Relaxed structures: Pt2SSe3

In a sheet of Pt2SSe3, one Se atom in 12 (site 2 of 2) was replaced by P, As or Te. All runs used one cell of 24 atoms, in which the atoms and the in-plane lattice relaxed.

A sheet of Pt2SSe3, relaxed in r2SCAN:
24
Lattice="-6.3372 7.3145 0 -6.3372 -7.3145 0 0 0 15.7255" pbc="T T F"
Se -7.42 -5.486 6.523
Se -4.22 -3.628 6.508
Se -10.557 -0.029 6.508
Se -4.22 -0.029 6.508
Se -7.42 1.829 6.523
Se -4.22 3.686 6.508
S -7.376 -1.829 6.711
S -7.376 5.486 6.711
Pt -9.542 1.829 7.846
Pt -3.205 1.829 7.846
Pt -6.337 -3.657 7.863
Pt -9.469 -1.829 7.88
Pt -3.132 -1.829 7.88
Pt -6.337 0 7.863
Pt 0 0 7.863
Pt -6.337 3.657 7.863
S -5.298 -5.486 9.015
S -5.298 1.829 9.015
Se -8.455 -3.686 9.217
Se -5.254 -1.829 9.202
Se -8.455 0.029 9.217
Se -2.117 0.029 9.217
Se -8.455 3.628 9.217
Se -5.254 5.486 9.202

A sheet of Pt2SSe3, relaxed in PBEsol:
24
Lattice="-6.3318 7.3076 0 -6.3318 -7.3076 0 0 0 15.7255" pbc="T T F"
Se -7.415 -5.481 6.545
Se -4.216 -3.622 6.529
Se -10.548 -0.032 6.529
Se -4.216 -0.032 6.529
Se -7.415 1.827 6.545
Se -4.216 3.685 6.529
S -7.369 -1.827 6.737
S -7.369 5.481 6.737
Pt -9.537 1.827 7.845
Pt -3.205 1.827 7.845
Pt -6.332 -3.654 7.863
Pt -9.459 -1.827 7.88
Pt -3.127 -1.827 7.88
Pt -6.332 0 7.863
Pt 0 0 7.863
Pt -6.332 3.654 7.863
S -5.294 -5.481 8.988
S -5.294 1.827 8.988
Se -8.447 -3.685 9.197
Se -5.249 -1.827 9.181
Se -8.447 0.032 9.197
Se -2.115 0.032 9.197
Se -8.447 3.622 9.197
Se -5.249 5.481 9.181

P substituting for Se (site 2 of 2) in a sheet of Pt2SSe3, 1 in 12, relaxed in r2SCAN:
24
Lattice="-6.3476 7.3207 0 -6.3478 -7.3209 0 0 0 15.7255" pbc="T T F"
Se -7.431 -5.494 6.548
Se -4.234 -3.627 6.521
Se -10.606 -0.088 6.493
Se -4.266 0.03 6.488
Se -7.438 1.825 6.542
Se -4.158 3.691 6.493
S -7.385 -1.826 6.738
S -7.387 5.493 6.728
Pt -6.35 -3.66 7.883
Pt -9.481 -1.833 7.899
Pt -3.129 -1.841 7.901
Pt -6.349 0.001 7.886
Pt -9.558 1.842 7.87
Pt -3.209 1.833 7.864
Pt -6.357 3.656 7.882
Pt -6.347 7.319 7.883
P -8.469 3.635 8.887
S -5.308 -5.495 9.027
S -5.304 1.836 9.028
Se -8.46 -3.691 9.24
Se -5.26 -1.826 9.216
Se -8.475 0.033 9.242
Se -2.126 0.025 9.236
Se -5.259 5.482 9.214

P substituting for Se (site 2 of 2) in a sheet of Pt2SSe3, 1 in 12, relaxed in PBEsol:
24
Lattice="-6.343 7.3141 0 -6.3446 -7.3156 0 0 0 15.7255" pbc="T T F"
Se -4.233 -3.623 6.542
Se -10.598 -0.09 6.517
Se -4.263 0.025 6.511
Se -4.16 3.69 6.516
Se -7.428 -5.489 6.57
Se -7.433 1.823 6.565
S -7.38 -1.826 6.766
S -7.379 5.488 6.755
Pt -6.346 -3.658 7.884
Pt -9.472 -1.832 7.901
Pt -3.128 -1.834 7.895
Pt -6.346 0.001 7.888
Pt -9.558 1.835 7.865
Pt -3.208 1.831 7.865
Pt -6.347 3.652 7.879
Pt -6.343 7.312 7.885
P -8.464 3.629 8.864
S -5.307 -5.493 9
S -5.299 1.833 9.002
Se -8.455 -3.691 9.219
Se -5.256 -1.823 9.194
Se -8.471 0.032 9.22
Se -2.126 0.028 9.214
Se -5.252 5.477 9.192

P substituting for Se (site 2 of 2) in a sheet of Pt2SSe3, 1 in 12, relaxed in HSE06:
24
Lattice="-6.3342 7.3043 0 -6.3369 -7.3066 0 0 0 15.7255" pbc="T T F"
Se -4.225 -3.622 6.54
Se -10.587 -0.093 6.513
Se -4.259 0.033 6.508
Se -4.15 3.683 6.515
Se -7.418 -5.484 6.566
Se -7.426 1.824 6.566
S -7.371 5.477 6.747
S -7.369 -1.823 6.753
Pt -6.337 -3.654 7.883
Pt -9.46 -1.831 7.901
Pt -3.127 -1.83 7.89
Pt -6.338 0.003 7.888
Pt -9.547 1.828 7.862
Pt -3.2 1.83 7.867
Pt -6.336 3.649 7.876
Pt -6.336 7.3 7.885
P -8.454 3.626 8.864
S -5.302 -5.488 9.01
S -5.293 1.832 9.012
Se -8.44 -3.684 9.226
Se -5.25 -1.821 9.195
Se -8.46 0.031 9.226
Se -2.124 0.023 9.219
Se -5.244 5.469 9.196

As substituting for Se (site 2 of 2) in a sheet of Pt2SSe3, 1 in 12, relaxed in r2SCAN:
24
Lattice="-6.3642 7.336 0 -6.3688 -7.3399 0 0 0 15.7255" pbc="T T F"
Se -7.446 -5.51 6.535
Se -10.648 -0.102 6.475
Se -4.287 0.038 6.471
Se -4.164 3.699 6.464
Se -4.231 -3.637 6.553
Se -7.473 1.846 6.569
S -7.399 -1.831 6.725
S -7.418 5.487 6.756
Pt -3.213 1.84 7.84
Pt -6.368 -3.671 7.875
Pt -9.504 -1.844 7.873
Pt -3.155 -1.816 7.908
Pt -6.371 0.005 7.877
Pt -9.608 1.815 7.874
Pt -6.342 3.663 7.884
Pt -6.368 7.328 7.875
S -5.338 -5.519 9.014
S -5.302 1.835 9.01
As -8.492 3.637 9.064
Se -8.488 -3.702 9.215
Se -5.289 -1.823 9.205
Se -8.504 0.011 9.226
Se -2.134 0.044 9.221
Se -5.253 5.497 9.196

As substituting for Se (site 2 of 2) in a sheet of Pt2SSe3, 1 in 12, relaxed in PBEsol:
24
Lattice="-6.3632 7.3343 0 -6.3672 -7.3378 0 0 0 15.7255" pbc="T T F"
Se -10.645 -0.102 6.5
Se -4.285 0.033 6.497
Se -4.169 3.701 6.488
Se -7.445 -5.507 6.558
Se -4.23 -3.634 6.575
Se -7.472 1.848 6.594
S -7.395 -1.83 6.754
S -7.414 5.484 6.786
Pt -3.213 1.84 7.84
Pt -6.366 -3.67 7.875
Pt -9.498 -1.843 7.874
Pt -3.154 -1.811 7.902
Pt -6.37 0.006 7.879
Pt -9.613 1.809 7.869
Pt -6.334 3.662 7.883
Pt -6.368 7.326 7.877
S -5.34 -5.518 8.985
S -5.299 1.833 8.982
As -8.492 3.634 9.043
Se -8.486 -3.703 9.193
Se -5.287 -1.821 9.181
Se -8.504 0.012 9.202
Se -2.135 0.048 9.197
Se -5.248 5.497 9.173

As substituting for Se (site 2 of 2) in a sheet of Pt2SSe3, 1 in 12, relaxed in HSE06:
24
Lattice="-6.3545 7.3248 0 -6.359 -7.3288 0 0 0 15.7255" pbc="T T F"
Se -10.633 -0.105 6.496
Se -4.282 0.042 6.492
Se -4.157 3.693 6.488
Se -7.435 -5.502 6.555
Se -4.224 -3.633 6.573
Se -7.463 1.846 6.594
S -7.385 -1.828 6.742
S -7.405 5.476 6.777
Pt -3.205 1.839 7.843
Pt -6.358 -3.665 7.876
Pt -9.486 -1.842 7.875
Pt -3.155 -1.807 7.896
Pt -6.362 0.008 7.878
Pt -9.6 1.803 7.865
Pt -6.324 3.658 7.878
Pt -6.36 7.315 7.877
S -5.334 -5.513 8.997
S -5.292 1.833 8.994
As -8.482 3.632 9.034
Se -8.471 -3.695 9.201
Se -5.281 -1.817 9.184
Se -8.492 0.011 9.209
Se -2.134 0.043 9.204
Se -5.241 5.488 9.178

Te substituting for Se (site 2 of 2) in a sheet of Pt2SSe3, 1 in 12, relaxed in r2SCAN:
24
Lattice="-6.3639 7.3457 0 -6.3632 -7.3451 0 0 0 15.7255" pbc="T T F"
Se -7.44 -5.51 6.512
Se -4.219 -3.643 6.546
Se -10.616 -0.045 6.48
Se -4.25 -0.014 6.479
Se -4.222 3.702 6.464
Se -7.467 1.854 6.553
S -7.396 -1.836 6.696
S -7.42 5.495 6.741
Pt -9.502 -1.841 7.847
Pt -6.366 0.004 7.85
Pt -3.213 1.841 7.815
Pt -6.363 -3.672 7.855
Pt -3.161 -1.807 7.901
Pt -0.004 -0.004 7.854
Pt -9.602 1.81 7.865
Pt -6.334 3.672 7.874
S -5.343 -5.522 9.005
S -5.294 1.829 8.992
Se -8.494 -3.701 9.184
Se -5.3 -1.821 9.192
Se -8.491 -0.002 9.203
Se -2.128 0.061 9.205
Se -5.247 5.518 9.181
Te -8.487 3.64 9.413

Te substituting for Se (site 2 of 2) in a sheet of Pt2SSe3, 1 in 12, relaxed in PBEsol:
24
Lattice="-6.3565 7.3364 0 -6.3568 -7.3366 0 0 0 15.7255" pbc="T T F"
Se -7.433 -5.503 6.533
Se -10.605 -0.048 6.501
Se -4.245 -0.018 6.501
Se -4.219 3.7 6.486
Se -4.214 -3.636 6.566
Se -7.46 1.852 6.574
S -7.387 -1.834 6.723
S -7.41 5.487 6.767
Pt -9.49 -1.839 7.848
Pt -6.36 0.004 7.85
Pt -3.212 1.838 7.815
Pt -6.356 -3.668 7.855
Pt -3.155 -1.805 7.9
Pt -0.004 -0.004 7.854
Pt -9.595 1.806 7.862
Pt -6.326 3.667 7.873
S -5.338 -5.515 8.978
S -5.29 1.826 8.966
Se -8.485 -3.7 9.164
Se -5.293 -1.82 9.171
Se -8.482 0.001 9.182
Se -2.125 0.062 9.184
Se -5.242 5.511 9.16
Te -8.478 3.632 9.393

Te substituting for Se (site 2 of 2) in a sheet of Pt2SSe3, 1 in 12, relaxed in HSE06:
24
Lattice="-6.3439 7.3219 0 -6.3433 -7.3213 0 0 0 15.7255" pbc="T T F"
Se -7.417 -5.492 6.529
Se -10.584 -0.047 6.495
Se -4.238 -0.013 6.495
Se -4.207 3.69 6.48
Se -4.207 -3.631 6.56
Se -7.444 1.847 6.568
S -7.371 -1.83 6.711
S -7.395 5.477 6.753
Pt -9.472 -1.835 7.848
Pt -3.203 1.835 7.817
Pt -6.343 -3.66 7.856
Pt -3.151 -1.8 7.898
Pt -6.347 0.004 7.851
Pt -0.004 -0.004 7.855
Pt -9.574 1.802 7.863
Pt -6.313 3.66 7.871
S -5.327 -5.504 8.992
S -5.28 1.823 8.979
Se -8.467 -3.689 9.171
Se -5.282 -1.816 9.177
Se -8.464 0 9.189
Se -2.121 0.059 9.191
Se -5.231 5.5 9.165
Te -8.461 3.629 9.394
